Tetragonal HfZr2SiO8 from first principles

HfZr2SiO8 was derived from HfZr2TiO8 (P-4m2; itself made from ZrO2 by substitution) by replacing Ti by Si.

Structure relaxed by PBEsol in the program VASP. Relaxed separately: the machine-learned potential SevenNet-0.

Computing times, on virtual CPUs of a shared server
Method | k-points | One run
PBEsol (VASP) | 9×9×3 | 2.5 min on 1 CPU
SevenNet-0 | n/a | under 1 s on 1 CPU
One run is the wall time to compute the 12-atom cell from scratch, at fixed geometry with those k-points, plus any analysis of its bands, orbitals and charges, which differs between methods.

A machine-learned potential finds that this structure, once disturbed, distorts and gains at least 234 meV per atom.

Band gap (eV): PBEsol gives 1.75
Formation energy (eV/atom): PBEsol gives −3.094, SevenNet-0 gives −2.939
Volume per atom (Å³): PBEsol gives 10.53, SevenNet-0 gives 10.89
Harmonic-mean electron mass (m_e): PBEsol gives 0.395

In PBEsol the gap is direct; the valence edge is mainly O p; the conduction edge is mainly Si s and O p.

At 0 K, SevenNet-0 finds it unstable, with imaginary vibration at the zone centre (down to 253i cm⁻¹).

The crystal is tetragonal (P-4m2). Its primitive cell in extended XYZ format, in Å:
12
Lattice="3.4677 0 0 0 3.4677 0 0 0 10.5034" pbc="T T T"
O 0 1.734 1.623
O 0 1.734 4.456
O 1.734 0 3.653
O 1.734 0 1.014
O 0 1.734 6.85
O 0 1.734 9.49
O 1.734 0 8.881
O 1.734 0 6.047
Si 0 0 5.252
Zr 1.734 1.734 2.653
Zr 1.734 1.734 7.85
Hf 0 0 0

Hf has 8 O at 2.01 to 2.37 Å; Zr has 8 O at 2.00 to 2.50 Å; Si has 8 O at 1.91 to 2.36 Å.